Relaxed structures: RuCuAl4

Biaxial strain was applied to RuCuAl4 in the (110) plane. Positive strain is tensile. The atoms and the rest of the lattice relaxed, so that the only stress is the imposed one.

RuCuAl4 (P4/mmm), -1.5% biaxial strain in the (110) plane, relaxed in PBEsol (VASP):
{"group": "Cmmm", "cell": {"a": 5.95, "b": 6.136, "c": 5.31}, "sites": [["Al", "8m", 0.25, 0.25, 0.2535], ["Cu", "2a", 0, 0, 0], ["Ru", "2d", 0, 0, 0.5]]}

RuCuAl4 (P4/mmm), -0.75% biaxial strain in the (110) plane, relaxed in PBEsol (VASP):
{"group": "Cmmm", "cell": {"a": 5.995, "b": 6.088, "c": 5.35}, "sites": [["Al", "8m", 0.25, 0.25, 0.2538], ["Cu", "2a", 0, 0, 0], ["Ru", "2d", 0, 0, 0.5]]}

RuCuAl4 (P4/mmm), +0.75% biaxial strain in the (110) plane, relaxed in PBEsol (VASP):
{"group": "Cmmm", "cell": {"a": 5.994, "b": 6.086, "c": 5.431}, "sites": [["Al", "8m", 0.25, 0.25, 0.2544], ["Cu", "2a", 0, 0, 0], ["Ru", "2d", 0, 0, 0.5]]}

RuCuAl4 (P4/mmm), +1.5% biaxial strain in the (110) plane, relaxed in PBEsol (VASP):
{"group": "Cmmm", "cell": {"a": 5.95, "b": 6.131, "c": 5.472}, "sites": [["Al", "8m", 0.25, 0.25, 0.2547], ["Cu", "2a", 0, 0, 0], ["Ru", "2d", 0, 0, 0.5]]}

RuCuAl4 (P4/mmm), +1.5% biaxial strain in the (110) plane, other dimensions held, relaxed in PBEsol (VASP):
{"group": "Cmmm", "cell": {"a": 6.041, "b": 6.131, "c": 5.472}, "sites": [["Al", "8m", 0.25, 0.25, 0.2552], ["Cu", "2a", 0, 0, 0], ["Ru", "2d", 0, 0, 0.5]]}
